Relaxed structures: MgZrRuRh

In MgZrRuRh, every Rh atom was replaced by Cu, Ag or Au. Each began in the structure of MgZrRuRh, and the atoms and the lattice relaxed within its symmetry.

MgZrRuRh (P4mm), relaxed in LDA (GPAW):
{"group": "P4mm", "cell": {"a": 3.17, "c": 6.154}, "sites": [["Mg", "1a", 0, 0, 0.9991], ["Rh", "1b", 0.5, 0.5, 0.7525], ["Ru", "1b", 0.5, 0.5, 0.2515], ["Zr", "1a", 0, 0, 0.4925]]}

MgZrRuRh (P4mm), relaxed in TM (VASP):
{"group": "P4mm", "cell": {"a": 3.211, "c": 6.23}, "sites": [["Mg", "1a", 0, 0, 0.9995], ["Rh", "1b", 0.5, 0.5, 0.7541], ["Ru", "1b", 0.5, 0.5, 0.2492], ["Zr", "1a", 0, 0, 0.4929]]}

MgZrRuRh (P4mm), relaxed in rSCAN (VASP):
{"group": "P4mm", "cell": {"a": 3.214, "c": 6.248}, "sites": [["Mg", "1a", 0, 0, 0.9994], ["Rh", "1b", 0.5, 0.5, 0.7532], ["Ru", "1b", 0.5, 0.5, 0.2506], ["Zr", "1a", 0, 0, 0.4926]]}

MgZrRuCu (P4mm), relaxed in PBEsol (our DFT code) (doubtful: two programs disagree under PBEsol):
{"group": "P4mm", "cell": {"a": 3.241, "c": 6.171}, "sites": [["Cu", "1b", 0.5, 0.5, 0.7557], ["Mg", "1a", 0, 0, 0.9949], ["Ru", "1b", 0.5, 0.5, 0.2603], ["Zr", "1a", 0, 0, 0.4848]]}

MgZrRuCu (P4mm), relaxed in LDA (GPAW):
{"group": "P4mm", "cell": {"a": 3.204, "c": 6.098}, "sites": [["Cu", "1b", 0.5, 0.5, 0.7578], ["Mg", "1a", 0, 0, 0.9939], ["Ru", "1b", 0.5, 0.5, 0.2589], ["Zr", "1a", 0, 0, 0.4851]]}

MgZrRuCu (P4mm), relaxed in TM (VASP):
{"group": "P4mm", "cell": {"a": 3.256, "c": 6.131}, "sites": [["Cu", "1b", 0.5, 0.5, 0.756], ["Mg", "1a", 0, 0, 0.9953], ["Ru", "1b", 0.5, 0.5, 0.2573], ["Zr", "1a", 0, 0, 0.4871]]}

MgZrRuCu (P4mm), relaxed in rSCAN (VASP):
{"group": "P4mm", "cell": {"a": 3.256, "c": 6.217}, "sites": [["Cu", "1b", 0.5, 0.5, 0.7579], ["Mg", "1a", 0, 0, 0.9953], ["Ru", "1b", 0.5, 0.5, 0.2587], ["Zr", "1a", 0, 0, 0.4838]]}

MgZrRuAg (P4mm), relaxed in PBEsol (our DFT code):
{"group": "P4mm", "cell": {"a": 3.224, "c": 6.753}, "sites": [["Ag", "1b", 0.5, 0.5, 0.7628], ["Mg", "1a", 0, 0, 0.0112], ["Ru", "1b", 0.5, 0.5, 0.258], ["Zr", "1a", 0, 0, 0.4636]]}

MgZrRuAg (P4mm), relaxed in LDA (GPAW):
{"group": "P4mm", "cell": {"a": 3.196, "c": 6.62}, "sites": [["Ag", "1b", 0.5, 0.5, 0.7642], ["Mg", "1a", 0, 0, 0.0091], ["Ru", "1b", 0.5, 0.5, 0.257], ["Zr", "1a", 0, 0, 0.4653]]}

MgZrRuAg (P4mm), relaxed in TM (VASP):
{"group": "P4mm", "cell": {"a": 3.243, "c": 6.709}, "sites": [["Ag", "1b", 0.5, 0.5, 0.7647], ["Mg", "1a", 0, 0, 0.0108], ["Ru", "1b", 0.5, 0.5, 0.2548], ["Zr", "1a", 0, 0, 0.4653]]}

MgZrRuAg (P4mm), relaxed in rSCAN (VASP):
{"group": "P4mm", "cell": {"a": 3.239, "c": 6.83}, "sites": [["Ag", "1b", 0.5, 0.5, 0.7655], ["Mg", "1a", 0, 0, 0.0129], ["Ru", "1b", 0.5, 0.5, 0.2561], ["Zr", "1a", 0, 0, 0.4611]]}

MgZrRuAu (P4mm), relaxed in PBEsol (our DFT code):
{"group": "P4mm", "cell": {"a": 3.254, "c": 6.51}, "sites": [["Au", "1b", 0.5, 0.5, 0.76], ["Mg", "1a", 0, 0, 0.0057], ["Ru", "1b", 0.5, 0.5, 0.2577], ["Zr", "1a", 0, 0, 0.4723]]}

MgZrRuAu (P4mm), relaxed in LDA (GPAW):
{"group": "P4mm", "cell": {"a": 3.227, "c": 6.428}, "sites": [["Au", "1b", 0.5, 0.5, 0.7618], ["Mg", "1a", 0, 0, 0.005], ["Ru", "1b", 0.5, 0.5, 0.2568], ["Zr", "1a", 0, 0, 0.4721]]}

MgZrRuAu (P4mm), relaxed in TM (VASP):
{"group": "P4mm", "cell": {"a": 3.274, "c": 6.46}, "sites": [["Au", "1b", 0.5, 0.5, 0.7618], ["Mg", "1a", 0, 0, 0.0053], ["Ru", "1b", 0.5, 0.5, 0.2546], ["Zr", "1a", 0, 0, 0.4741]]}

MgZrRuAu (P4mm), relaxed in rSCAN (VASP):
{"group": "P4mm", "cell": {"a": 3.269, "c": 6.565}, "sites": [["Au", "1b", 0.5, 0.5, 0.7625], ["Mg", "1a", 0, 0, 0.0061], ["Ru", "1b", 0.5, 0.5, 0.256], ["Zr", "1a", 0, 0, 0.4711]]}

MgZrRuAg (P4mm), held on the lattice of MgZrRuRh, relaxed in r2SCAN (our DFT code):
{"group": "P4mm", "cell": {"a": 3.216, "c": 6.256}, "sites": [["Ag", "1b", 0.5, 0.5, 0.7687], ["Mg", "1a", 0, 0, 0.0036], ["Ru", "1b", 0.5, 0.5, 0.2521], ["Zr", "1a", 0, 0, 0.4713]]}

MgZrRuAg (P4mm), held on the lattice of MgZrRuRh, relaxed in PBEsol (our DFT code):
{"group": "P4mm", "cell": {"a": 3.198, "c": 6.217}, "sites": [["Ag", "1b", 0.5, 0.5, 0.7675], ["Mg", "1a", 0, 0, 0.0034], ["Ru", "1b", 0.5, 0.5, 0.2529], ["Zr", "1a", 0, 0, 0.4719]]}

MgZrRuAg (P4mm), held on the lattice of MgZrRuRh, relaxed in LDA (GPAW):
{"group": "P4mm", "cell": {"a": 3.17, "c": 6.154}, "sites": [["Ag", "1b", 0.5, 0.5, 0.7681], ["Mg", "1a", 0, 0, 0.0028], ["Ru", "1b", 0.5, 0.5, 0.2525], ["Zr", "1a", 0, 0, 0.4723]]}

MgZrRuAg (P4mm), held on the lattice of MgZrRuRh, relaxed in TM (VASP):
{"group": "P4mm", "cell": {"a": 3.211, "c": 6.23}, "sites": [["Ag", "1b", 0.5, 0.5, 0.7682], ["Mg", "1a", 0, 0, 0.0039], ["Ru", "1b", 0.5, 0.5, 0.2507], ["Zr", "1a", 0, 0, 0.473]]}

MgZrRuAg (P4mm), held on the lattice of MgZrRuRh, relaxed in rSCAN (VASP):
{"group": "P4mm", "cell": {"a": 3.214, "c": 6.248}, "sites": [["Ag", "1b", 0.5, 0.5, 0.7691], ["Mg", "1a", 0, 0, 0.0037], ["Ru", "1b", 0.5, 0.5, 0.2517], ["Zr", "1a", 0, 0, 0.4712]]}
